Relaxed structures: Ge5Si3C2

Biaxial strain was applied to Ge5Si3C2 in the (0001) plane. Positive strain is tensile. The atoms and the rest of the lattice relaxed, so that the only stress is the imposed one.

Ge5Si3C2 (R3m), -3% biaxial strain in the (0001) plane, relaxed in PBEsol (VASP):
{"group": "R3m", "cell": {"a": 3.515, "c": 46.392}, "sites": [["C", "3a", 0, 0, 0.0965], ["C", "3a", 0, 0, 0.3535], ["Ge", "3a", 0, 0, 0.1391], ["Ge", "3a", 0, 0, 0.31], ["Ge", "3a", 0, 0, 0.4968], ["Ge", "3a", 0, 0, 0.5486], ["Ge", "3a", 0, 0, 0.7497], ["Si", "3a", 0, 0, 0.6979], ["Si", "3a", 0, 0, 0.9042], ["Si", "3a", 0, 0, 0.9537]]}

Ge5Si3C2 (R3m), -1.5% biaxial strain in the (0001) plane, relaxed in PBEsol (VASP):
{"group": "R3m", "cell": {"a": 3.569, "c": 45.93}, "sites": [["C", "3a", 0, 0, 0.6467], ["C", "3a", 0, 0, 0.9034], ["Ge", "3a", 0, 0, 0.2502], ["Ge", "3a", 0, 0, 0.451], ["Ge", "3a", 0, 0, 0.5033], ["Ge", "3a", 0, 0, 0.6907], ["Ge", "3a", 0, 0, 0.8603], ["Si", "3a", 0, 0, 0.0458], ["Si", "3a", 0, 0, 0.0961], ["Si", "3a", 0, 0, 0.3024]]}

Ge5Si3C2 (R3m), +1.5% biaxial strain in the (0001) plane, relaxed in PBEsol (VASP):
{"group": "R3m", "cell": {"a": 3.678, "c": 45.25}, "sites": [["C", "3a", 0, 0, 0.0967], ["C", "3a", 0, 0, 0.353], ["Ge", "3a", 0, 0, 0.1404], ["Ge", "3a", 0, 0, 0.3085], ["Ge", "3a", 0, 0, 0.4963], ["Ge", "3a", 0, 0, 0.5496], ["Ge", "3a", 0, 0, 0.7502], ["Si", "3a", 0, 0, 0.6972], ["Si", "3a", 0, 0, 0.9033], ["Si", "3a", 0, 0, 0.9547]]}

Ge5Si3C2 (R3m), +3% biaxial strain in the (0001) plane, relaxed in PBEsol (VASP):
{"group": "R3m", "cell": {"a": 3.732, "c": 44.992}, "sites": [["C", "3a", 0, 0, 0.6471], ["C", "3a", 0, 0, 0.9032], ["Ge", "3a", 0, 0, 0.2495], ["Ge", "3a", 0, 0, 0.4502], ["Ge", "3a", 0, 0, 0.5039], ["Ge", "3a", 0, 0, 0.6918], ["Ge", "3a", 0, 0, 0.8592], ["Si", "3a", 0, 0, 0.0452], ["Si", "3a", 0, 0, 0.097], ["Si", "3a", 0, 0, 0.3028]]}

Ge5Si3C2 (R3m), +3% biaxial strain in the (0001) plane, other dimensions held, relaxed in PBEsol (VASP):
{"group": "R3m", "cell": {"a": 3.732, "c": 45.566}, "sites": [["C", "3a", 0, 0, 0.6473], ["C", "3a", 0, 0, 0.903], ["Ge", "3a", 0, 0, 0.2495], ["Ge", "3a", 0, 0, 0.4502], ["Ge", "3a", 0, 0, 0.5039], ["Ge", "3a", 0, 0, 0.6918], ["Ge", "3a", 0, 0, 0.8594], ["Si", "3a", 0, 0, 0.0453], ["Si", "3a", 0, 0, 0.0969], ["Si", "3a", 0, 0, 0.3028]]}
